Relaxed structures: Au2Ag3

In Au2Ag3, every Au atom was replaced by Cu, Pd or Hg. Each began in the structure of Au2Ag3, and the atoms and the lattice relaxed within its symmetry.

Au2Ag3 (C2/m), relaxed in SOGGA (VASP):
{"group": "C2/m", "cell": {"a": 8.98, "b": 4.052, "c": 6.334, "beta": 134.29}, "sites": [["Ag", "2a", 0, 0, 0], ["Ag", "4i", 0.0996, 0.5, 0.7999], ["Au", "4i", 0.2001, 0, 0.6009]]}

Au2Ag3 (C2/m), relaxed in HSE12s (our DFT code):
{"group": "C2/m", "cell": {"a": 9.199, "b": 4.143, "c": 6.507, "beta": 134.43}, "sites": [["Ag", "2a", 0, 0, 0], ["Ag", "4i", 0.099, 0.5, 0.7995], ["Au", "4i", 0.1993, 0, 0.5997]]}

Au2Ag3 (C2/m), relaxed in HSE06 (our DFT code):
{"group": "C2/m", "cell": {"a": 9.196, "b": 4.121, "c": 6.5, "beta": 134.39}, "sites": [["Ag", "2a", 0, 0, 0], ["Ag", "4i", 0.0992, 0.5, 0.7997], ["Au", "4i", 0.1994, 0, 0.5999]]}

Au2Ag3 (C2/m), relaxed in LDA (SIESTA):
{"group": "C2/m", "cell": {"a": 8.907, "b": 4.039, "c": 6.279, "beta": 134.02}, "sites": [["Ag", "2a", 0, 0, 0], ["Ag", "4i", 0.0998, 0.5, 0.8002], ["Au", "4i", 0.2004, 0, 0.6014]]}

Cu2Ag3 (C2/m), relaxed in PBEsol (our DFT code):
{"group": "C2/m", "cell": {"a": 8.621, "b": 3.878, "c": 6.064, "beta": 133.82}, "sites": [["Ag", "2a", 0, 0, 0], ["Ag", "4i", 0.2, 0, 0.6095], ["Cu", "4i", 0.1025, 0.5, 0.7997]]}

Cu2Ag3 (C2/m), relaxed in SOGGA (VASP):
{"group": "C2/m", "cell": {"a": 8.582, "b": 3.861, "c": 6.04, "beta": 133.87}, "sites": [["Ag", "2a", 0, 0, 0], ["Ag", "4i", 0.2, 0, 0.609], ["Cu", "4i", 0.1023, 0.5, 0.7997]]}

Pd2Ag3 (C2/m), relaxed in PBEsol (our DFT code):
{"group": "C2/m", "cell": {"a": 8.852, "b": 3.985, "c": 6.263, "beta": 134.69}, "sites": [["Ag", "2a", 0, 0, 0], ["Ag", "4i", 0.0975, 0.5, 0.7973], ["Pd", "4i", 0.1991, 0, 0.5982]]}

Pd2Ag3 (C2/m), relaxed in SOGGA (VASP):
{"group": "C2/m", "cell": {"a": 8.81, "b": 3.966, "c": 6.233, "beta": 134.69}, "sites": [["Ag", "2a", 0, 0, 0], ["Ag", "4i", 0.0977, 0.5, 0.7974], ["Pd", "4i", 0.199, 0, 0.5981]]}

Pd2Ag3 (C2/m), relaxed in HSE06 (our DFT code):
{"group": "C2/m", "cell": {"a": 8.975, "b": 4.062, "c": 6.337, "beta": 134.52}, "sites": [["Ag", "2a", 0, 0, 0], ["Ag", "4i", 0.0965, 0.5, 0.7958], ["Pd", "4i", 0.1998, 0, 0.5996]]}

Hg2Ag3 (C2/m), relaxed in SOGGA (VASP):
{"group": "C2/m", "cell": {"a": 9.289, "b": 4.088, "c": 6.626, "beta": 134.22}, "sites": [["Ag", "2a", 0, 0, 0], ["Ag", "4i", 0.2026, 0, 0.5995], ["Hg", "4i", 0.094, 0.5, 0.7963]]}

Hg2Ag3 (C2/m), relaxed in HSE12s (our DFT code):
{"group": "C2/m", "cell": {"a": 9.38, "b": 4.299, "c": 6.685, "beta": 133.79}, "sites": [["Ag", "2a", 0, 0, 0], ["Ag", "4i", 0.2018, 0, 0.5982], ["Hg", "4i", 0.0946, 0.5, 0.7964]]}

Hg2Ag3 (C2/m), relaxed in HSE06 (our DFT code):
{"group": "C2/m", "cell": {"a": 9.355, "b": 4.285, "c": 6.675, "beta": 133.71}, "sites": [["Ag", "2a", 0, 0, 0], ["Ag", "4i", 0.2019, 0, 0.598], ["Hg", "4i", 0.0946, 0.5, 0.7963]]}

Hg2Ag3 (C2/m), relaxed in LDA (SIESTA):
{"group": "C2/m", "cell": {"a": 9.021, "b": 4.079, "c": 6.409, "beta": 134.09}, "sites": [["Ag", "2a", 0, 0, 0], ["Ag", "4i", 0.2016, 0, 0.6022], ["Hg", "4i", 0.0947, 0.5, 0.7969]]}

Hg2Ag3 (C2/m), held on the lattice of Au2Ag3, relaxed in r2SCAN (our DFT code):
{"group": "C2/m", "cell": {"a": 9.117, "b": 4.127, "c": 6.429, "beta": 134.11}, "sites": [["Ag", "2a", 0, 0, 0], ["Ag", "4i", 0.1032, 0.5, 0.8051], ["Hg", "4i", 0.2029, 0, 0.6081]]}

Hg2Ag3 (C2/m), held on the lattice of Au2Ag3, relaxed in PBEsol (our DFT code):
{"group": "C2/m", "cell": {"a": 9.026, "b": 4.074, "c": 6.366, "beta": 134.24}, "sites": [["Ag", "2a", 0, 0, 0], ["Ag", "4i", 0.1024, 0.5, 0.8041], ["Hg", "4i", 0.2028, 0, 0.6078]]}

Hg2Ag3 (C2/m), held on the lattice of Au2Ag3, relaxed in SOGGA (VASP):
{"group": "C2/m", "cell": {"a": 8.979, "b": 4.052, "c": 6.333, "beta": 134.28}, "sites": [["Ag", "2a", 0, 0, 0], ["Ag", "4i", 0.1025, 0.5, 0.8041], ["Hg", "4i", 0.2028, 0, 0.6076]]}

Hg2Ag3 (C2/m), held on the lattice of Au2Ag3, relaxed in HSE06 (our DFT code):
{"group": "C2/m", "cell": {"a": 9.18, "b": 4.126, "c": 6.486, "beta": 134.22}, "sites": [["Ag", "2a", 0, 0, 0], ["Ag", "4i", 0.1028, 0.5, 0.8053], ["Hg", "4i", 0.2016, 0, 0.6066]]}
